Relaxed structures: Ca2LaTaO6

In Ca2LaTaO6, every Ca atom was replaced by Mg, Sr, Sn or Pb. Each began in the structure of Ca2LaTaO6, and the atoms and the lattice relaxed within its symmetry.

Ca2LaTaO6 (R-3), relaxed in HSE06 (VASP):
{"group": "R-3", "cell": {"a": 5.919, "c": 14.273}, "sites": [["Ca", "6c", 0, 0, 0.2791], ["La", "3a", 0, 0, 0], ["O", "18f", 0.0251, 0.2825, 0.5837], ["Ta", "3b", 0, 0, 0.5]]}

Ca2LaTaO6 (R-3), relaxed in PBEsol (VASP):
{"group": "R-3", "cell": {"a": 5.901, "c": 14.201}, "sites": [["Ca", "6c", 0, 0, 0.2794], ["La", "3a", 0, 0, 0], ["O", "18f", 0.0237, 0.283, 0.5844], ["Ta", "3b", 0, 0, 0.5]]}

Ca2LaTaO6 (R-3), relaxed in SOGGA (VASP):
{"group": "R-3", "cell": {"a": 5.893, "c": 14.167}, "sites": [["Ca", "6c", 0, 0, 0.2793], ["La", "3a", 0, 0, 0], ["O", "18f", 0.024, 0.2832, 0.5845], ["Ta", "3b", 0, 0, 0.5]]}

Pb2LaTaO6 (R-3), relaxed in HSE06 (VASP):
{"group": "R-3", "cell": {"a": 6.2, "c": 14.018}, "sites": [["La", "3a", 0, 0, 0], ["O", "18f", 0.0533, 0.4448, 0.2534], ["Pb", "6c", 0, 0, 0.2739], ["Ta", "3b", 0, 0, 0.5]]}

Pb2LaTaO6 (R-3), relaxed in PBEsol (VASP):
{"group": "R-3", "cell": {"a": 6.157, "c": 13.974}, "sites": [["La", "3a", 0, 0, 0], ["O", "18f", 0.0508, 0.4382, 0.2529], ["Pb", "6c", 0, 0, 0.2706], ["Ta", "3b", 0, 0, 0.5]]}

Pb2LaTaO6 (R-3), relaxed in r2SCAN (VASP):
{"group": "R-3", "cell": {"a": 6.201, "c": 14.015}, "sites": [["La", "3a", 0, 0, 0], ["O", "18f", 0.0527, 0.4414, 0.2532], ["Pb", "6c", 0, 0, 0.2713], ["Ta", "3b", 0, 0, 0.5]]}

Pb2LaTaO6 (R-3), relaxed in SOGGA (VASP):
{"group": "R-3", "cell": {"a": 6.149, "c": 13.909}, "sites": [["La", "3a", 0, 0, 0], ["O", "18f", 0.051, 0.4381, 0.2532], ["Pb", "6c", 0, 0, 0.2704], ["Ta", "3b", 0, 0, 0.5]]}

Sr2LaTaO6 (R-3), held on the lattice of Ca2LaTaO6, relaxed in HSE06 (VASP):
{"group": "R-3", "cell": {"a": 5.918, "c": 14.277}, "sites": [["La", "3a", 0, 0, 0], ["O", "18f", 0.0385, 0.4262, 0.2471], ["Sr", "6c", 0, 0, 0.2603], ["Ta", "3b", 0, 0, 0.5]]}

Sr2LaTaO6 (R-3), held on the lattice of Ca2LaTaO6, relaxed in PBEsol (VASP):
{"group": "R-3", "cell": {"a": 5.901, "c": 14.204}, "sites": [["La", "3a", 0, 0, 0], ["O", "18f", 0.0382, 0.4242, 0.2478], ["Sr", "6c", 0, 0, 0.2608], ["Ta", "3b", 0, 0, 0.5]]}

Sr2LaTaO6 (R-3), held on the lattice of Ca2LaTaO6, relaxed in r2SCAN (VASP):
{"group": "R-3", "cell": {"a": 5.934, "c": 14.267}, "sites": [["La", "3a", 0, 0, 0], ["O", "18f", 0.0383, 0.426, 0.2473], ["Sr", "6c", 0, 0, 0.2595], ["Ta", "3b", 0, 0, 0.5]]}
